Relaxed structures: CdHg4Te5

In CdHg4Te5, every Te atom was replaced by S or Se. Each began in the structure of CdHg4Te5, and the atoms and the lattice relaxed within its symmetry.

CdHg4Te5 (I-4), relaxed in PBEsol (VASP):
{"group": "I-4", "cell": {"a": 10.298, "c": 6.511}, "sites": [["Cd", "2b", 0, 0, 0.5], ["Hg", "8g", 0.1001, 0.2999, 0.0003], ["Te", "2c", 0, 0.5, 0.25], ["Te", "8g", 0.0997, 0.8002, 0.7495]]}

CdHg4Te5 (I-4), relaxed in vdW-DF2 (VASP):
{"group": "I-4", "cell": {"a": 10.88, "c": 6.88}, "sites": [["Cd", "2b", 0, 0, 0.5], ["Hg", "8g", 0.0998, 0.299, 0.0008], ["Te", "2c", 0, 0.5, 0.25], ["Te", "8g", 0.0989, 0.8012, 0.7468]]}

CdHg4Te5 (I-4), relaxed in revTPSS (VASP):
{"group": "I-4", "cell": {"a": 10.396, "c": 6.574}, "sites": [["Cd", "2b", 0, 0, 0.5], ["Hg", "8g", 0.1001, 0.2999, 0.0005], ["Te", "2c", 0, 0.5, 0.25], ["Te", "8g", 0.0996, 0.8001, 0.7495]]}

CdHg4Te5 (I-4), relaxed in HSE06 (VASP):
{"group": "I-4", "cell": {"a": 10.377, "c": 6.561}, "sites": [["Cd", "2b", 0, 0, 0.5], ["Hg", "8g", 0.1, 0.3001, 0.0001], ["Te", "2c", 0, 0.5, 0.25], ["Te", "8g", 0.0999, 0.7999, 0.7501]]}

CdHg4Te5 (I-4), relaxed in LDA (SIESTA):
{"group": "I-4", "cell": {"a": 10.104, "c": 6.39}, "sites": [["Cd", "2b", 0, 0, 0.5], ["Hg", "8g", 0.1001, 0.2999, 0.0002], ["Te", "2c", 0, 0.5, 0.25], ["Te", "8g", 0.0999, 0.8, 0.7498]]}

CdHg4S5 (I-4), relaxed in PBEsol (VASP):
{"group": "I-4", "cell": {"a": 9.293, "c": 5.878}, "sites": [["Cd", "2b", 0, 0, 0.5], ["Hg", "8g", 0.1002, 0.2995, 0], ["S", "2c", 0, 0.5, 0.25], ["S", "8g", 0.0991, 0.801, 0.7482]]}

CdHg4S5 (I-4), relaxed in vdW-DF2 (VASP):
{"group": "I-4", "cell": {"a": 9.756, "c": 6.173}, "sites": [["Cd", "2b", 0, 0, 0.5], ["Hg", "8g", 0.1002, 0.2993, 0.9992], ["S", "2c", 0, 0.5, 0.25], ["S", "8g", 0.0983, 0.8027, 0.7459]]}

CdHg4S5 (I-4), relaxed in HSE06 (VASP):
{"group": "I-4", "cell": {"a": 9.369, "c": 5.924}, "sites": [["Cd", "2b", 0, 0, 0.5], ["Hg", "8g", 0.1001, 0.2998, 0.9997], ["S", "2c", 0, 0.5, 0.25], ["S", "8g", 0.0995, 0.8008, 0.7489]]}

CdHg4Se5 (I-4), relaxed in PBEsol (VASP):
{"group": "I-4", "cell": {"a": 9.7, "c": 6.134}, "sites": [["Cd", "2b", 0, 0, 0.5], ["Hg", "8g", 0.1002, 0.2995, 0.0003], ["Se", "2c", 0, 0.5, 0.25], ["Se", "8g", 0.0992, 0.8008, 0.7484]]}

CdHg4Se5 (I-4), relaxed in vdW-DF2 (VASP):
{"group": "I-4", "cell": {"a": 10.222, "c": 6.464}, "sites": [["Cd", "2b", 0, 0, 0.5], ["Hg", "8g", 0.1, 0.299, 0.9999], ["Se", "2c", 0, 0.5, 0.25], ["Se", "8g", 0.0985, 0.8022, 0.746]]}

CdHg4Se5 (I-4), relaxed in revTPSS (VASP):
{"group": "I-4", "cell": {"a": 9.806, "c": 6.202}, "sites": [["Cd", "2b", 0, 0, 0.5], ["Hg", "8g", 0.1002, 0.2994, 0.0005], ["Se", "2c", 0, 0.5, 0.25], ["Se", "8g", 0.0991, 0.8008, 0.7482]]}

CdHg4Se5 (I-4), relaxed in HSE06 (VASP):
{"group": "I-4", "cell": {"a": 9.766, "c": 6.174}, "sites": [["Cd", "2b", 0, 0, 0.5], ["Hg", "8g", 0.1002, 0.2998, 0], ["Se", "2c", 0, 0.5, 0.25], ["Se", "8g", 0.0995, 0.8006, 0.749]]}

CdHg4Se5 (I-4), relaxed in LDA (SIESTA):
{"group": "I-4", "cell": {"a": 9.547, "c": 6.027}, "sites": [["Cd", "2b", 0, 0, 0.5], ["Hg", "8g", 0.1006, 0.2983, 0.0034], ["Se", "2c", 0, 0.5, 0.25], ["Se", "8g", 0.0985, 0.7994, 0.7479]]}
